Relaxed structures: CaMnSn

In CaMnSn, every Sn atom was replaced by Zn or Pb. Each began in the structure of CaMnSn, and the atoms and the lattice relaxed within its symmetry.

CaMnSn (P4/nmm), spin-polarized, not the ground state, relaxed in LDA (CP2K):
{"group": "P4/nmm", "origin": 2, "cell": {"a": 4.4, "c": 7.17}, "sites": [["Ca", "2c", 0.25, 0.25, 0.6752], ["Mn", "2a", 0.25, 0.75, 0], ["Sn", "2c", 0.25, 0.25, 0.2164]]}

CaMnZn (P4/nmm), spin-polarized, relaxed in LDA (CP2K):
{"group": "P4/nmm", "origin": 2, "cell": {"a": 4.074, "c": 7.05}, "sites": [["Ca", "2c", 0.25, 0.25, 0.6666], ["Mn", "2a", 0.25, 0.75, 0], ["Zn", "2c", 0.25, 0.25, 0.2042]]}

CaMnPb (P4/nmm), spin-polarized, not the ground state, relaxed in LDA (CP2K):
{"group": "P4/nmm", "origin": 2, "cell": {"a": 4.43, "c": 7.308}, "sites": [["Ca", "2c", 0.25, 0.25, 0.6754], ["Mn", "2a", 0.25, 0.75, 0], ["Pb", "2c", 0.25, 0.25, 0.2264]]}

CaMnPb (P4/nmm), held on the lattice of CaMnSn, spin-polarized, relaxed in PBEsol (VASP):
{"group": "P4/nmm", "origin": 2, "cell": {"a": 4.449, "c": 7.207}, "sites": [["Ca", "2c", 0.25, 0.25, 0.6768], ["Mn", "2a", 0.25, 0.75, 0], ["Pb", "2c", 0.25, 0.25, 0.2281]]}

CaMnPb (P4/nmm), held on the lattice of CaMnSn, spin-polarized, relaxed in LDA (CP2K):
{"group": "P4/nmm", "origin": 2, "cell": {"a": 4.4, "c": 7.171}, "sites": [["Ca", "2c", 0.25, 0.25, 0.6752], ["Mn", "2a", 0.25, 0.75, 0], ["Pb", "2c", 0.25, 0.25, 0.2279]]}
